Relaxed structures from a DFT study of O on F's site in MgF2 (P42/mnm)

They can include metastable forms and reference structures, such as a clean host or a free molecule. Learned potentials proposed many of the starting structures, and made any amorphous part.

A periodic cell (F51Mg26O, charge +1, atomic moments summing to 1.7 μB), relaxed in r2SCAN:
78
Lattice="9.2388 0 -3.0447 0 4.6194 -9.1341 4.6194 9.2388 0" pbc="T T T"
F 8.358 5.555 -10.703
Mg 6.906 6.942 -10.664
F 10.132 8.29 -10.668
F 10.128 12.952 -10.672
F 8.316 10.147 -10.647
Mg 11.477 11.5 -10.634
F 6.013 6.028 -9.151
O 1.524 6.137 -9.193
F 5.987 10.689 -9.155
F 7.842 12.495 -9.154
F 12.449 12.457 -9.173
Mg 4.635 4.632 -9.149
Mg 9.228 4.636 -9.132
F 10.639 6.038 -9.092
F 3.102 7.754 -9.138
F 7.817 7.844 -9.146
Mg 9.214 9.232 -9.124
Mg 4.625 9.272 -9.141
F 10.613 10.624 -9.11
F 0.922 3.78 -7.665
F 5.524 3.731 -7.622
F 8.303 5.532 -7.626
F 3.671 5.557 -7.64
Mg 6.915 6.942 -7.619
F 5.482 8.326 -7.634
F 10.14 8.33 -7.606
F 3.654 10.101 -7.625
F 8.312 10.16 -7.619
F 12.952 10.177 -7.604
Mg 6.942 11.577 -7.649
Mg 11.541 11.562 -7.612
Mg 11.546 6.947 -7.546
Mg 2.374 7.017 -7.421
F 5.998 10.681 -6.155
F 7.833 3.217 -6.089
F 3.214 3.256 -6.137
Mg 4.621 4.64 -6.097
Mg 9.202 4.621 -6.106
F 5.996 6.049 -6.102
F 10.615 5.998 -6.09
F 7.823 7.856 -6.105
Mg 9.229 9.249 -6.096
Mg 4.635 9.277 -6.081
F 10.645 10.636 -6.083
F 3.246 7.892 -5.98
Mg 2.302 2.329 -4.652
Mg 6.911 2.327 -4.571
F 0.892 3.716 -4.585
F 5.544 3.745 -4.581
F 10.139 3.684 -4.567
F 8.305 5.529 -4.578
F 3.719 5.572 -4.579
Mg 11.477 6.88 -4.567
Mg 6.922 6.951 -4.581
F 10.129 8.32 -4.576
F 5.541 8.368 -4.56
F 8.32 10.17 -4.586
F 8.383 0.95 -4.508
F 3.255 3.284 -3.186
F 1.409 1.434 -3.107
F 6.016 1.396 -3.052
Mg 9.192 4.624 -3.05
Mg 4.643 4.671 -3.071
F 7.831 7.859 -3.051
Mg 9.228 9.245 -3.068
F 7.819 3.227 -3.043
F 10.587 5.987 -3.037
F 6.005 6.074 -3.029
F 12.372 7.737 -3.039
F 3.229 7.847 -2.975
Mg 13.669 9.078 -3.037
Mg 4.623 9.27 -3.049
Mg 2.393 2.42 -1.742
F 3.681 0.944 -1.533
F 5.479 3.706 -1.524
F 3.655 5.481 -1.52
Mg 6.947 6.955 -1.531
F 5.56 8.424 -1.463

A periodic cell (F51Mg26O, charge +1, net moment 2 μB), relaxed in HSE06:
78
Lattice="9.2388 0 -3.0447 0 4.6194 -9.1341 4.6194 9.2388 0" pbc="T T T"
Mg 13.649 13.656 -12.116
F 8.341 5.524 -10.664
F 10.153 8.246 -10.676
F 10.136 12.933 -10.653
Mg 6.915 6.928 -10.648
F 8.342 10.125 -10.636
Mg 11.484 11.478 -10.614
F 12.454 12.451 -9.153
Mg 4.645 4.621 -9.137
Mg 9.253 4.634 -9.115
F 6.017 6.025 -9.129
F 10.684 6.052 -9.143
F 3.171 7.792 -9.117
F 7.83 7.83 -9.136
Mg 4.627 9.248 -9.127
Mg 9.23 9.205 -9.115
F 10.635 10.593 -9.095
F 6.006 10.667 -9.143
F 7.845 12.486 -9.139
F 0.909 3.731 -7.626
F 5.531 3.723 -7.61
F 8.331 5.529 -7.612
F 3.656 5.556 -7.647
Mg 6.933 6.934 -7.604
F 5.502 8.322 -7.607
F 10.149 8.309 -7.596
F 3.683 10.104 -7.597
F 8.333 10.147 -7.612
F 12.985 10.185 -7.582
Mg 6.955 11.56 -7.631
Mg 11.554 11.554 -7.601
Mg 11.558 6.935 -7.541
Mg 2.466 7.083 -7.436
F 3.227 3.249 -6.121
F 7.844 3.207 -6.074
Mg 4.627 4.634 -6.094
Mg 9.219 4.604 -6.091
F 6.006 6.043 -6.091
F 10.634 5.982 -6.087
F 7.837 7.848 -6.09
Mg 9.242 9.241 -6.084
Mg 4.672 9.287 -6.058
F 10.665 10.623 -6.073
F 6.038 10.667 -6.123
F 3.274 7.907 -5.949
Mg 2.327 2.325 -4.623
Mg 6.914 2.322 -4.561
F 0.914 3.714 -4.571
F 5.555 3.742 -4.574
F 10.162 3.675 -4.555
F 8.324 5.515 -4.564
F 3.735 5.57 -4.576
Mg 6.942 6.943 -4.568
Mg 11.483 6.86 -4.561
F 10.135 8.303 -4.564
F 8.344 10.164 -4.567
F 8.389 0.93 -4.494
F 5.565 8.365 -4.536
F 3.276 3.285 -3.163
F 1.448 1.441 -3.055
Mg 4.664 4.674 -3.063
Mg 9.242 9.23 -3.052
F 6.036 1.378 -3.041
F 7.833 3.205 -3.033
Mg 9.209 4.6 -3.042
F 10.605 5.956 -3.022
F 6.03 6.064 -3.02
F 12.358 7.713 -3.026
F 3.238 7.842 -2.966
F 7.844 7.846 -3.031
Mg 4.643 9.265 -3.036
Mg 2.463 2.456 -1.673
F 3.714 0.945 -1.519
F 5.499 3.701 -1.523
F 3.681 5.485 -1.518
Mg 6.97 6.931 -1.513
F 5.562 8.402 -1.448
O 1.262 1.232 -0.381

A periodic cell (F51Mg26O, net moment 1 μB), relaxed in HSE06:
78
Lattice="9.2388 0 -3.0447 0 4.6194 -9.1341 4.6194 9.2388 0" pbc="T T T"
F 8.3 5.51 -10.653
Mg 6.925 6.927 -10.658
F 10.149 8.328 -10.667
F 8.326 10.147 -10.656
Mg 11.545 11.539 -10.653
F 10.15 12.945 -10.659
Mg 4.629 4.616 -9.136
Mg 9.243 4.622 -9.141
O 1.382 6.008 -9.138
F 6.012 6.026 -9.134
F 10.639 6.025 -9.122
F 7.844 7.833 -9.139
F 3.249 7.859 -9.136
Mg 4.631 9.248 -9.135
Mg 9.238 9.234 -9.135
F 6.026 10.64 -9.137
F 10.635 10.635 -9.133
F 7.838 12.465 -9.137
F 12.457 12.455 -9.134
F 5.533 3.71 -7.613
F 3.705 5.524 -7.622
F 8.325 5.524 -7.614
Mg 2.328 6.947 -7.601
Mg 6.932 6.929 -7.614
F 5.542 8.337 -7.61
F 10.151 8.33 -7.614
F 3.712 10.149 -7.61
F 8.326 10.145 -7.616
F 12.95 10.148 -7.612
Mg 6.931 11.548 -7.615
Mg 11.552 11.546 -7.612
F 5.519 12.929 -7.611
F 3.223 3.221 -6.096
F 7.842 3.214 -6.087
Mg 4.62 4.62 -6.092
Mg 9.236 4.615 -6.093
F 6.014 6.023 -6.095
F 10.635 6.014 -6.091
F 3.228 7.845 -6.082
F 7.845 7.835 -6.091
Mg 4.626 9.244 -6.089
Mg 9.239 9.239 -6.092
F 6.025 10.637 -6.093
F 10.63 10.644 -6.094
Mg 2.31 2.311 -4.575
Mg 6.923 2.306 -4.569
F 0.911 3.711 -4.57
F 5.536 3.715 -4.571
F 10.149 3.71 -4.562
F 3.712 5.53 -4.571
F 8.322 5.526 -4.572
Mg 2.312 6.93 -4.564
Mg 6.928 6.931 -4.572
Mg 11.543 6.922 -4.573
F 5.533 8.332 -4.567
F 10.149 8.328 -4.568
F 8.329 10.148 -4.569
F 12.92 10.13 -4.572
F 1.404 1.405 -3.06
F 3.23 3.225 -3.059
F 6.008 1.404 -3.044
F 7.849 3.208 -3.048
Mg 4.625 4.626 -3.048
Mg 9.231 4.624 -3.048
F 6.025 6.019 -3.05
F 10.631 6.017 -3.046
F 3.221 7.837 -3.047
F 7.842 7.837 -3.046
F 12.444 7.819 -3.046
Mg 4.624 9.244 -3.042
Mg 9.238 9.237 -3.047
Mg 13.822 9.205 -3.046
F 3.705 0.905 -1.518
Mg 2.329 2.329 -1.537
F 5.541 3.718 -1.529
F 3.712 5.531 -1.526
Mg 6.93 6.93 -1.526
F 5.518 8.31 -1.528

A periodic cell (F51Mg26O, charge -1), relaxed in HSE06:
78
Lattice="9.2388 0 -3.0447 0 4.6194 -9.1341 4.6194 9.2388 0" pbc="T T T"
Mg 6.934 6.922 -10.657
F 8.33 10.151 -10.674
Mg 11.569 11.578 -10.662
F 8.253 5.484 -10.613
F 10.172 8.397 -10.615
F 10.15 12.955 -10.645
Mg 9.237 4.62 -9.147
Mg 0.078 4.698 -9.139
Mg 4.569 4.657 -9.132
O 1.391 6.017 -9.136
F 6.002 6.041 -9.123
F 10.622 6.013 -9.1
F 7.844 7.844 -9.13
F 3.273 7.889 -9.135
Mg 4.628 9.246 -9.133
Mg 9.239 9.262 -9.139
F 6.043 10.619 -9.133
F 10.634 10.666 -9.135
F 7.84 12.443 -9.131
F 12.456 12.455 -9.11
Mg 2.243 6.867 -7.694
F 5.526 3.714 -7.618
F 3.761 5.542 -7.563
F 8.322 5.531 -7.609
Mg 6.925 6.93 -7.613
F 5.554 8.347 -7.599
F 10.149 8.351 -7.613
F 12.934 10.138 -7.617
F 3.731 10.177 -7.606
F 8.324 10.151 -7.608
Mg 6.914 11.551 -7.603
Mg 11.545 11.556 -7.613
F 5.484 12.874 -7.57
F 3.222 3.211 -6.08
F 7.839 3.229 -6.092
Mg 4.628 4.616 -6.083
Mg 9.249 4.639 -6.096
F 6.043 6.01 -6.079
F 10.637 6.053 -6.099
F 3.213 7.828 -6.114
F 7.849 7.834 -6.087
Mg 4.604 9.228 -6.092
Mg 9.241 9.243 -6.091
F 6.032 10.618 -6.069
F 10.618 10.662 -6.099
Mg 6.946 2.306 -4.569
F 0.909 3.715 -4.569
F 5.532 3.702 -4.567
F 10.177 3.776 -4.615
F 3.714 5.519 -4.56
F 8.338 5.532 -4.56
Mg 2.313 6.935 -4.597
Mg 6.937 6.923 -4.56
Mg 11.577 6.95 -4.571
F 5.523 8.31 -4.577
F 10.156 8.338 -4.573
F 8.338 10.145 -4.573
F 12.876 10.101 -4.622
Mg 2.31 2.311 -4.544
F 1.388 1.383 -3.084
F 6.024 1.411 -3.057
F 6.031 5.995 -3.059
F 3.214 7.834 -3.08
F 3.215 3.205 -3.027
F 7.843 3.221 -3.047
Mg 4.611 4.598 -3.037
Mg 9.287 4.581 -3.049
F 10.652 6.041 -3.05
F 7.843 7.842 -3.049
F 12.471 7.864 -3.049
Mg 4.622 9.231 -3.04
Mg 9.255 9.242 -3.045
F 3.764 0.924 -1.565
F 5.486 8.247 -1.57
F 5.556 3.723 -1.526
F 3.734 5.552 -1.531
Mg 6.925 6.925 -1.527
Mg 2.245 2.244 -1.445

A periodic cell (F51Mg26O, charge +1, net moment 2 μB), relaxed in DD-RSH-CAM:
78
Lattice="9.2388 0 -3.0447 0 4.6194 -9.1341 4.6194 9.2388 0" pbc="T T T"
F 8.334 5.497 -10.689
Mg 6.918 6.927 -10.655
F 10.178 8.271 -10.662
F 8.346 10.117 -10.638
Mg 11.473 11.474 -10.61
F 10.121 12.943 -10.647
F 12.444 12.44 -9.153
Mg 4.64 4.634 -9.137
Mg 9.256 4.636 -9.137
F 6.025 6.033 -9.134
F 10.706 6.076 -9.149
F 3.172 7.794 -9.109
F 7.829 7.819 -9.139
Mg 9.225 9.21 -9.111
Mg 4.643 9.26 -9.122
F 10.634 10.604 -9.093
F 6.027 10.667 -9.137
F 7.834 12.489 -9.142
F 0.886 3.724 -7.65
F 5.52 3.738 -7.614
F 8.343 5.52 -7.626
F 3.68 5.579 -7.631
Mg 6.935 6.93 -7.607
F 5.5 8.333 -7.6
F 10.142 8.316 -7.596
F 3.69 10.095 -7.59
F 8.335 10.139 -7.611
F 12.996 10.184 -7.574
Mg 6.96 11.566 -7.632
Mg 11.553 11.555 -7.598
Mg 11.556 6.933 -7.534
Mg 2.503 7.12 -7.41
F 3.221 3.245 -6.121
F 7.837 3.202 -6.075
Mg 4.633 4.631 -6.087
Mg 9.217 4.601 -6.099
F 6.021 6.045 -6.091
F 10.635 5.987 -6.085
F 7.833 7.837 -6.093
Mg 9.241 9.24 -6.083
F 10.653 10.641 -6.08
F 6.048 10.679 -6.12
Mg 4.682 9.298 -6.045
F 3.285 7.914 -5.924
Mg 2.326 2.327 -4.621
Mg 6.916 2.309 -4.563
F 0.909 3.725 -4.584
F 5.556 3.744 -4.573
F 10.173 3.688 -4.564
F 8.338 5.504 -4.567
F 3.744 5.564 -4.573
Mg 6.948 6.943 -4.568
Mg 11.472 6.851 -4.558
F 10.124 8.308 -4.561
F 8.342 10.153 -4.568
F 5.569 8.377 -4.532
F 12.957 10.112 -4.512
F 3.28 3.288 -3.17
Mg 4.674 4.676 -3.067
F 6.027 1.392 -3.04
F 1.462 1.461 -3.029
F 7.841 3.191 -3.037
Mg 9.214 4.596 -3.041
F 10.6 5.956 -3.019
F 6.049 6.052 -3.03
F 12.334 7.692 -3.021
F 3.215 7.82 -2.969
F 7.841 7.838 -3.031
Mg 13.622 9.003 -3.014
Mg 9.237 9.23 -3.049
Mg 4.637 9.254 -3.03
Mg 2.491 2.49 -1.676
F 3.714 0.955 -1.522
F 5.498 3.711 -1.519
F 3.69 5.474 -1.515
Mg 6.959 6.934 -1.518
F 5.503 8.344 -1.469
O 1.268 1.25 -0.359

A periodic cell (F51Mg26O, net moment 1 μB), relaxed in DD-RSH-CAM:
78
Lattice="9.2388 0 -3.0447 0 4.6194 -9.1341 4.6194 9.2388 0" pbc="T T T"
F 8.309 5.503 -10.654
Mg 6.926 6.926 -10.658
F 10.143 8.337 -10.663
F 8.334 10.14 -10.657
Mg 11.54 11.538 -10.652
F 10.141 12.953 -10.658
Mg 4.628 4.618 -9.135
Mg 9.24 4.622 -9.138
O 1.388 6.011 -9.136
F 6.021 6.031 -9.133
F 10.648 6.031 -9.124
F 7.836 7.827 -9.138
F 3.242 7.856 -9.137
Mg 4.63 9.247 -9.136
Mg 9.237 9.235 -9.135
F 6.031 10.647 -9.137
F 10.642 10.64 -9.132
F 12.448 12.446 -9.134
F 7.827 12.461 -9.137
F 5.525 3.717 -7.614
F 3.716 5.522 -7.618
F 8.331 5.52 -7.614
Mg 6.93 6.931 -7.614
Mg 2.337 6.956 -7.592
F 5.533 8.345 -7.61
F 10.142 8.336 -7.613
F 3.72 10.143 -7.608
F 8.333 10.14 -7.616
F 12.957 10.143 -7.611
Mg 6.93 11.549 -7.614
Mg 11.55 11.547 -7.612
F 5.507 12.933 -7.608
F 3.215 3.215 -6.096
F 7.835 3.207 -6.089
Mg 4.622 4.62 -6.092
Mg 9.236 4.616 -6.095
F 6.024 6.03 -6.093
F 10.642 6.021 -6.091
F 3.224 7.841 -6.075
F 7.835 7.83 -6.092
Mg 4.628 9.245 -6.086
Mg 9.238 9.239 -6.092
F 6.031 10.646 -6.092
F 10.639 10.648 -6.094
Mg 2.312 2.311 -4.575
Mg 6.925 2.305 -4.571
F 0.904 3.717 -4.571
F 5.53 3.719 -4.572
F 10.143 3.718 -4.566
F 3.721 5.525 -4.571
F 8.332 5.519 -4.571
Mg 2.31 6.929 -4.564
Mg 6.931 6.931 -4.571
Mg 11.54 6.919 -4.572
F 5.528 8.338 -4.566
F 10.141 8.334 -4.571
F 8.338 10.142 -4.57
F 12.928 10.122 -4.574
F 1.41 1.413 -3.06
F 3.225 3.222 -3.064
Mg 4.629 4.626 -3.051
F 6.033 6.026 -3.051
F 6.018 1.409 -3.046
F 7.843 3.199 -3.048
Mg 9.233 4.623 -3.048
F 10.637 6.021 -3.045
F 3.21 7.827 -3.045
F 7.835 7.831 -3.046
F 12.43 7.806 -3.045
Mg 4.623 9.241 -3.043
Mg 9.238 9.236 -3.048
Mg 13.81 9.19 -3.047
F 3.717 0.902 -1.52
Mg 2.338 2.336 -1.547
F 5.533 3.724 -1.53
F 3.72 5.524 -1.529
Mg 6.93 6.929 -1.527
F 5.508 8.312 -1.529

A periodic cell (F51Mg26O, charge -1), relaxed in DD-RSH-CAM:
78
Lattice="9.2388 0 -3.0447 0 4.6194 -9.1341 4.6194 9.2388 0" pbc="T T T"
Mg 6.933 6.92 -10.656
F 8.331 10.147 -10.669
Mg 11.571 11.577 -10.663
F 10.147 12.958 -10.65
F 8.266 5.488 -10.608
F 10.153 8.402 -10.619
Mg 9.237 4.62 -9.145
Mg 0.089 4.71 -9.138
Mg 4.576 4.65 -9.133
O 1.398 6.023 -9.135
F 6.012 6.045 -9.121
F 10.629 6.018 -9.097
F 7.835 7.839 -9.129
F 3.274 7.891 -9.134
Mg 4.628 9.245 -9.134
Mg 9.239 9.26 -9.139
F 6.043 10.628 -9.133
F 10.642 10.669 -9.136
F 7.834 12.436 -9.131
F 12.451 12.448 -9.112
Mg 2.245 6.869 -7.697
F 5.522 3.716 -7.614
F 3.767 5.526 -7.567
F 8.328 5.526 -7.605
Mg 6.925 6.93 -7.612
F 5.547 8.351 -7.6
F 10.14 8.356 -7.612
F 8.33 10.145 -7.609
F 12.942 10.132 -7.62
F 3.738 10.169 -7.606
Mg 6.912 11.55 -7.604
Mg 11.546 11.554 -7.616
F 5.488 12.887 -7.564
F 3.215 3.202 -6.079
F 7.83 3.222 -6.093
Mg 4.627 4.615 -6.086
Mg 9.249 4.637 -6.094
F 6.046 6.018 -6.079
F 10.643 6.056 -6.097
F 3.208 7.823 -6.106
F 7.841 7.829 -6.087
Mg 4.605 9.226 -6.093
Mg 9.241 9.244 -6.091
F 6.036 10.626 -6.071
F 10.628 10.665 -6.103
Mg 6.944 2.303 -4.57
F 0.902 3.721 -4.567
F 5.525 3.708 -4.57
F 10.158 3.781 -4.61
F 3.721 5.511 -4.561
F 8.339 5.528 -4.564
Mg 2.312 6.934 -4.594
Mg 6.935 6.923 -4.561
Mg 11.578 6.951 -4.57
F 5.517 8.318 -4.578
F 10.15 8.345 -4.572
F 8.345 10.138 -4.574
F 12.888 10.105 -4.625
Mg 2.308 2.308 -4.543
F 1.392 1.388 -3.084
F 6.032 1.415 -3.057
F 6.035 6.005 -3.06
F 10.66 6.046 -3.05
F 3.207 7.828 -3.079
F 3.21 3.2 -3.033
F 7.832 3.215 -3.048
Mg 4.611 4.598 -3.038
Mg 9.279 4.587 -3.048
F 7.836 7.833 -3.05
F 12.467 7.858 -3.05
Mg 4.621 9.231 -3.041
Mg 9.254 9.243 -3.044
F 3.771 0.908 -1.561
F 5.489 8.261 -1.574
F 5.548 3.727 -1.528
F 3.739 5.545 -1.533
Mg 6.921 6.926 -1.527
Mg 2.247 2.246 -1.441
